Monoclinic Cr8BC3 from first principles

Cr8BC3 was built from Cr2B (Fddd) by replacing 75% of the B by C in an ordered pattern.

The geometry is from r2SCAN (VASP, 520 eV cutoff) under symmetry constraints. Values from PBEsol (VASP) and the machine-learned potential PET-OMat-S follow a separate relaxation.

Computing times, on virtual CPUs of a shared Intel Xeon server
Method | k-points | One run
r2SCAN (VASP) | 9×9×9 | not given
r2SCAN (GPAW) | 9×9×9 | 26 min on 8 CPUs
PBEsol (VASP) | 9×9×9 | not given
MVS (VASP) | 9×9×9 | not given
PET-OMat-S | n/a | under 1 s on 1 CPU
PBEsol+DMFT (w2dynamics) | 10×10×10 | not given
One run is the wall time to compute the 12-atom cell from scratch, at fixed geometry with those k-points, plus any analysis of its bands, orbitals and charges, which differs between methods. DMFT's k-points and times are for primitive cells, which can have fewer atoms, and one run covers its bands and all the iterations of its loop.

The properties listed below are for a state with no moment on Cr. The formation energy's elemental references include diamond-cubic C. The density of states is a broadened average over interpolated bands, and can be 20% or more from the value at the Fermi level itself. The k-mesh alone can make changes of about 3% in the density of states, so its trend here is hardly resolved.

The crystal is monoclinic (C2). Its primitive cell in fractional coordinates:
a, b, c = 4.121, 4.227, 7.368 Å; α, β, γ = 81.94°, 106.24°, 120.08°
C 0.1238 0.5 0.2476
C 0.3769 0.5 0.7538
C 0.374 0 0.7481
B 0.6261 0 0.2521
Cr 0.0932 0.1748 0.5031
Cr 0.6663 0.3338 0.997
Cr 0.4099 0.8252 0.5031
Cr 0.3307 0.6662 0.997
Cr 0.834 0.5 0.6679
Cr 0.9155 0 0.831
Cr 0.6674 0.5 0.3347
Cr 0.0822 0 0.1644

At 0 K, PET-OMat-S finds it unstable, with imaginary vibration at the zone centre (down to 159i cm⁻¹). In r2SCAN it is unstable against its elements.

Formation energy (eV/atom): r2SCAN gives 0.123, PBEsol gives −0.132, PET-OMat-S gives −0.101
Volume per atom (Å³): r2SCAN gives 8.89, PBEsol gives 8.76, PET-OMat-S gives 9.02
Density of states within 0.4 eV of E_F (states/eV per atom): r2SCAN gives 0.73, PBEsol gives 0.78

It has no band gap in r2SCAN, and the states at the Fermi level are mainly Cr d. Dynamical mean-field theory (PBEsol+DMFT in w2dynamics; U = 4.5 eV and J = 0.7 eV on Cr d) describes the paramagnet at 600 K. Such results depend on U and J. The paramagnet is a Fermi liquid. It has a mass enhancement of 1.2 and no large unscreened d moment.